Ba3HgN2O (P4/mmm)

This crystal was modelled from Ba3ZnN2O (P4/mmm) by replacing Zn by Co, then replacing Co by Hg.

How was it computed?
We optimised the atoms and lattice with plane-wave r2SCAN in our DFT code, keeping the symmetry. We then ran PBEsol+SOC (VASP) on the result. For comparison we relaxed it with the hybrid HSE06 (our DFT code) and PBEsol (our DFT code).

Computing times, on virtual CPUs of a shared AMD EPYC server
Method | k-points | One run
r2SCAN (our DFT code) | 10×10×4 | 66 s on 1 CPU
PBEsol (our DFT code) | 10×10×4 | 41 s on 1 CPU
PBEsol+SOC (VASP) | 10×10×4 | not given
OFR2 (VASP) | 10×10×4 | not given
r2SCAN (our DFT code, second run) | 10×10×4 | 37 s on 1 CPU
HSE06 (our DFT code) | 10×10×4 | 31 s on 8 CPUs
One run is the wall time to compute the 7-atom cell from scratch, at fixed geometry with those k-points, plus any analysis of its bands, orbitals and charges, which differs between methods.

Where are the atoms?
The crystal is tetragonal (P4/mmm). Its primitive cell in extended XYZ format, in Å:
7
Lattice="4.1225 0 0 0 4.1225 0 0 0 9.5222" pbc="T T T"
N 0 0 2.698
N 0 0 6.824
O 2.061 2.061 0
Hg 0 0 4.761
Ba 0 0 0
Ba 2.061 2.061 2.573
Ba 2.061 2.061 6.949

What does the calculation predict?
Property | r2SCAN | HSE06 | PBEsol | PBEsol+SOC
Band gap (eV) | 0.41 | 0.99 | 0.08 | 0.10
Formation energy (eV/atom) | −1.104 | −0.917 | −1.027 | n/a
Volume per atom (Å³) | 23.12 | 23.05 | 22.35 | n/a
Bulk modulus (GPa) | n/a | 61 | 62 | n/a
Harmonic-mean electron mass (m_e) | 0.421 | 0.447 | n/a | n/a
Shear modulus (GPa) | n/a | 31 | 32 | n/a
Debye temperature from elasticity (K) | n/a | 251 | 252 | n/a
Highest TO phonon at Γ (cm⁻¹) | 573 | 586 | 576 | n/a

In r2SCAN the gap is direct; the valence edge is mainly N p.

What is known of its stability?
At 0 K, r2SCAN finds no imaginary vibration at the zone centre, though the machine-learned potential SevenNet-0 finds it unstable, with imaginary vibration at the zone centre (down to 46i cm⁻¹).